Relaxed structures: KCl

In KCl, a fraction x of the K atoms was replaced by Cs. Every composition used one cell of 8 atoms with 4 of these sites, and the atoms and the lattice relaxed.

CsKCl2 (P4/mmm), relaxed in PBE (Quantum ESPRESSO):
{"group": "P4/mmm", "cell": {"a": 4.796, "c": 6.779}, "sites": [["Cl", "1b", 0, 0, 0.5], ["Cl", "1c", 0.5, 0.5, 0], ["Cs", "1a", 0, 0, 0], ["K", "1d", 0.5, 0.5, 0.5]]}
